Relaxed structures: Mg2Zn3O5

In Mg2Zn3O5, one O atom in 20 (site 3 of 5) was replaced by N or As. All runs used one cell of 40 atoms, in which the atoms and the lattice relaxed.

As substituting for O (site 3 of 5) in Mg2Zn3O5 (R3m), 1 in 20, relaxed in PBE:
{"group": "R3m", "cell": {"a": 6.581, "c": 40.694}, "sites": [["As", "3a", 0, 0, 0.8467], ["Mg", "3a", 0, 0, 0.4005], ["Mg", "3a", 0, 0, 0.9978], ["Mg", "9b", 0.0038, 0.5019, 0.0003], ["Mg", "9b", 0.1695, 0.3391, 0.7307], ["O", "3a", 0, 0, 0.0466], ["O", "3a", 0, 0, 0.2499], ["O", "3a", 0, 0, 0.4501], ["O", "3a", 0, 0, 0.6537], ["O", "9b", 0.0032, 0.5016, 0.0494], ["O", "9b", 0.0091, 0.5045, 0.2535], ["O", "9b", 0.1669, 0.3337, 0.1837], ["O", "9b", 0.1679, 0.3359, 0.9837], ["O", "9b", 0.1733, 0.3466, 0.7795], ["Zn", "3a", 0, 0, 0.2], ["Zn", "3a", 0, 0, 0.6055], ["Zn", "3a", 0, 0, 0.7899], ["Zn", "9b", 0.0012, 0.5006, 0.7998], ["Zn", "9b", 0.0335, 0.5168, 0.2048], ["Zn", "9b", 0.1685, 0.337, 0.9344]]}
